Relaxed structures: VCo2NiSi5

Films of VCo2NiSi5 with (11-20) faces were cut to different thicknesses. Each has the bulk's composition, and bare surfaces. Indices refer to the conventional cell of the ordered crystal (P3m1). The in-plane lattice was held at the bulk's, and all atoms relaxed.

VCo2NiSi5 (P3m1), relaxed in PBEsol:
{"group": "P3m1", "cell": {"a": 3.761, "c": 9.391}, "sites": [["Co", "1b", "1/3", "2/3", 0.3308], ["Co", "1c", "2/3", "1/3", 0.6691], ["Ni", "1a", 0, 0, 0.0003], ["Si", "1a", 0, 0, 0.2534], ["Si", "1a", 0, 0, 0.7443], ["Si", "1b", "1/3", "2/3", 0.5792], ["Si", "1c", "2/3", "1/3", 0.4228], ["Si", "1c", "2/3", "1/3", 0.9135], ["V", "1b", "1/3", "2/3", 0.0866]]}

VCo2NiSi5 (P3m1), relaxed in r2SCAN+rVV10:
{"group": "P3m1", "cell": {"a": 3.759, "c": 9.39}, "sites": [["Co", "1b", "1/3", "2/3", 0.3306], ["Co", "1c", "2/3", "1/3", 0.6687], ["Ni", "1a", 0, 0, 0.0005], ["Si", "1a", 0, 0, 0.2547], ["Si", "1a", 0, 0, 0.7444], ["Si", "1b", "1/3", "2/3", 0.579], ["Si", "1c", "2/3", "1/3", 0.4231], ["Si", "1c", "2/3", "1/3", 0.9122], ["V", "1b", "1/3", "2/3", 0.0868]]}

The (11-20) surface of VCo2NiSi5 (P3m1), 3.8 Å film, relaxed in r2SCAN:
18
Lattice="9.4055 0 0 0 6.5224 0 0 0 14.8807" pbc="T T F"
Co 6.003 0.715 6.416
Ni 0.137 3.292 6.407
Co 3.344 5.735 6.431
Si 3.813 1.445 6.5
Si 6.858 2.966 6.549
Si 5.559 5.002 6.475
Si 0.912 5.674 6.5
Si 2.49 3.534 6.563
V 8.505 0.986 6.815
V 8.505 4.247 8.066
Si 2.49 0.273 8.318
Si 6.858 6.228 8.332
Si 5.559 1.741 8.406
Si 0.912 2.413 8.38
Co 3.344 2.474 8.45
Si 3.813 4.707 8.381
Ni 0.137 0.031 8.474
Co 6.003 3.977 8.465

The (11-20) surface of VCo2NiSi5 (P3m1), 3.8 Å film, relaxed in PBEsol:
18
Lattice="9.3907 0 0 0 6.5149 0 0 0 14.8807" pbc="T T F"
Co 6 0.699 6.426
Ni 0.141 3.276 6.388
Co 3.345 5.742 6.441
Si 3.819 1.454 6.485
Si 6.843 2.944 6.534
Si 5.541 4.983 6.46
Si 0.916 5.681 6.513
Si 2.493 3.551 6.551
V 8.466 0.986 6.852
V 8.466 4.243 8.029
Si 2.493 0.294 8.33
Si 6.843 6.202 8.347
Si 5.541 1.726 8.42
Si 0.916 2.424 8.367
Co 3.345 2.484 8.439
Si 3.819 4.711 8.396
Ni 0.141 0.019 8.492
Co 6 3.957 8.455

The (11-20) surface of VCo2NiSi5 (P3m1), 3.8 Å film, relaxed in r2SCAN+rVV10:
18
Lattice="9.3874 0 0 0 6.5117 0 0 0 14.8807" pbc="T T F"
Co 6.001 0.715 6.418
Ni 0.124 3.287 6.414
Co 3.337 5.728 6.432
Si 3.809 1.445 6.501
Si 6.849 2.963 6.543
Si 5.551 4.996 6.471
Si 0.91 5.66 6.497
Si 2.48 3.528 6.562
V 8.487 0.98 6.799
V 8.487 4.236 8.082
Si 2.48 0.272 8.319
Si 6.849 6.219 8.338
Si 5.551 1.74 8.41
Si 0.91 2.405 8.384
Co 3.337 2.472 8.448
Si 3.809 4.7 8.38
Ni 0.124 0.031 8.467
Co 6.001 3.971 8.463

The (11-20) surface of VCo2NiSi5 (P3m1), 5.6 Å film, relaxed in r2SCAN:
27
Lattice="9.4055 0 0 0 6.5224 0 0 0 16.7615" pbc="T T F"
V 8.601 1.019 6.403
Co 6.276 1.058 6.546
Si 0.81 5.506 6.46
Si 3.991 1.019 6.647
Si 7.1 3.146 6.582
Si 2.237 3.35 6.573
Ni 9.403 3.255 6.558
Co 3.138 5.448 6.569
Si 5.462 5.455 6.561
Si 7.024 0.01 8.381
Ni 9.359 0.085 8.381
Si 0.828 2.186 8.381
Co 3.13 2.214 8.381
Si 5.467 2.176 8.381
Co 6.329 4.31 8.381
Si 3.965 4.379 8.381
V 8.607 4.399 8.381
Si 2.335 6.517 8.381
Si 3.991 1.019 10.114
Co 6.276 1.058 10.216
Si 7.1 3.146 10.18
Si 2.237 3.35 10.188
Ni 9.403 3.255 10.203
Co 3.138 5.448 10.192
Si 5.462 5.455 10.201
Si 0.81 5.506 10.301
V 8.601 1.019 10.358

The (11-20) surface of VCo2NiSi5 (P3m1), 5.6 Å film, relaxed in PBEsol:
27
Lattice="9.3907 0 0 0 6.5149 0 0 0 16.7615" pbc="T T F"
V 8.583 1.032 6.424
Co 6.268 1.051 6.543
Si 5.456 5.432 6.549
Si 0.799 5.508 6.452
Si 3.975 1.024 6.633
Si 7.091 3.151 6.572
Ni 0.005 3.255 6.554
Si 2.253 3.34 6.569
Co 3.128 5.444 6.567
Si 7.018 0.002 8.381
Ni 9.344 0.082 8.381
Si 0.817 2.188 8.381
Co 3.134 2.212 8.381
Si 5.468 2.164 8.381
Co 6.314 4.298 8.381
Si 3.952 4.378 8.381
V 8.592 4.386 8.381
Si 2.33 6.511 8.381
Si 3.975 1.024 10.128
Co 6.268 1.051 10.219
Si 7.091 3.151 10.189
Ni 0.005 3.255 10.208
Si 2.253 3.34 10.192
Co 3.128 5.444 10.194
Si 5.456 5.432 10.212
V 8.583 1.032 10.337
Si 0.799 5.508 10.309

The (11-20) surface of VCo2NiSi5 (P3m1), 5.6 Å film, relaxed in r2SCAN+rVV10:
27
Lattice="9.3874 0 0 0 6.5117 0 0 0 16.7615" pbc="T T F"
V 8.583 1.019 6.406
Co 6.265 1.056 6.543
Si 0.807 5.499 6.462
Si 3.977 1.023 6.641
Si 7.079 3.152 6.569
Si 2.241 3.335 6.567
Ni 9.385 3.252 6.559
Co 3.133 5.437 6.566
Si 5.459 5.437 6.554
Si 7.006 0.011 8.381
Ni 9.339 0.087 8.381
Si 0.828 2.186 8.381
Co 3.128 2.209 8.381
Si 5.464 2.17 8.381
Co 6.316 4.303 8.381
Si 3.953 4.373 8.381
V 8.586 4.39 8.381
Si 2.333 6.504 8.381
Si 3.977 1.023 10.12
Co 6.265 1.056 10.219
Si 7.079 3.152 10.192
Si 2.241 3.335 10.194
Ni 9.385 3.252 10.202
Co 3.133 5.437 10.195
Si 5.459 5.437 10.208
Si 0.807 5.499 10.299
V 8.583 1.019 10.356

The (11-20) surface of VCo2NiSi5 (P3m1), 7.5 Å film, relaxed in r2SCAN:
36
Lattice="9.4055 0 0 0 6.5224 0 0 0 18.6422" pbc="T T F"
Si 5.637 5.141 6.434
Si 0.873 5.574 6.417
Co 6.058 0.902 6.509
V 8.561 0.997 6.465
Si 3.771 1.346 6.52
Si 6.981 3.095 6.493
Ni 0.046 3.272 6.521
Si 2.38 3.424 6.547
Co 3.314 5.597 6.482
Si 2.395 0.076 8.299
V 8.582 4.321 8.32
Si 3.98 4.416 8.338
Si 6.992 6.442 8.319
Ni 9.375 0.024 8.366
Si 5.433 2.113 8.393
Si 0.827 2.194 8.368
Co 6.336 4.228 8.437
Co 3.107 2.279 8.481
Co 6.336 0.966 10.206
Si 5.433 5.374 10.25
Co 3.107 5.54 10.161
V 8.582 1.06 10.323
Si 3.98 1.155 10.304
Si 6.992 3.18 10.323
Si 2.395 3.337 10.343
Ni 9.375 3.285 10.276
Si 0.827 5.455 10.274
Ni 0.046 0.011 12.122
Si 2.38 0.163 12.095
Co 6.058 4.163 12.133
Si 3.771 4.607 12.122
Si 6.981 6.356 12.149
Si 5.637 1.88 12.208
Si 0.873 2.313 12.226
Co 3.314 2.336 12.16
V 8.561 4.258 12.177

The (11-20) surface of VCo2NiSi5 (P3m1), 7.5 Å film, relaxed in PBEsol:
36
Lattice="9.3907 0 0 0 6.5149 0 0 0 18.6422" pbc="T T F"
Si 5.62 5.155 6.433
Si 0.857 5.566 6.412
Co 6.077 0.912 6.513
V 8.538 1.001 6.469
Si 3.784 1.324 6.528
Si 6.989 3.098 6.498
Ni 0.038 3.264 6.515
Si 2.364 3.415 6.543
Co 3.294 5.579 6.484
Si 2.387 0.071 8.302
V 8.574 4.319 8.321
Si 3.97 4.415 8.338
Si 6.997 6.437 8.325
Ni 9.364 0.02 8.372
Si 5.431 2.109 8.393
Si 0.809 2.188 8.363
Co 6.323 4.226 8.432
Co 3.101 2.277 8.476
Co 6.323 0.968 10.211
Si 5.431 5.366 10.249
Co 3.101 5.534 10.166
V 8.574 1.062 10.321
Si 3.97 1.157 10.304
Si 6.997 3.18 10.317
Si 2.387 3.329 10.341
Ni 9.364 3.277 10.271
Si 0.809 5.446 10.279
Ni 0.038 0.006 12.127
Si 2.364 0.158 12.1
Co 6.077 4.17 12.129
Si 3.784 4.582 12.114
Si 6.989 6.355 12.145
Si 5.62 1.898 12.209
Si 0.857 2.308 12.23
Co 3.294 2.322 12.159
V 8.538 4.259 12.173

The (11-20) surface of VCo2NiSi5 (P3m1), 7.5 Å film, relaxed in r2SCAN+rVV10:
36
Lattice="9.3874 0 0 0 6.5117 0 0 0 18.6422" pbc="T T F"
Si 5.628 5.133 6.434
Si 0.87 5.563 6.416
Co 6.048 0.899 6.511
V 8.543 0.994 6.466
Si 3.764 1.346 6.519
Si 6.969 3.089 6.493
Ni 0.044 3.265 6.523
Si 2.374 3.42 6.548
Co 3.31 5.589 6.483
Si 2.39 0.076 8.3
V 8.567 4.314 8.321
Si 3.972 4.411 8.339
Si 6.979 6.432 8.321
Ni 9.357 0.023 8.367
Si 5.424 2.108 8.394
Si 0.823 2.19 8.37
Co 6.324 4.221 8.436
Co 3.101 2.276 8.482
Co 6.324 0.965 10.206
Si 5.424 5.364 10.249
Co 3.101 5.532 10.16
V 8.567 1.058 10.321
Si 3.972 1.155 10.304
Si 6.979 3.176 10.321
Si 2.39 3.331 10.343
Ni 9.357 3.279 10.275
Si 0.823 5.446 10.272
Ni 0.044 0.009 12.119
Si 2.374 0.164 12.094
Co 6.048 4.155 12.132
Si 3.764 4.602 12.123
Si 6.969 6.345 12.149
Si 5.628 1.877 12.209
Si 0.87 2.308 12.226
Co 3.31 2.333 12.159
V 8.543 4.25 12.176
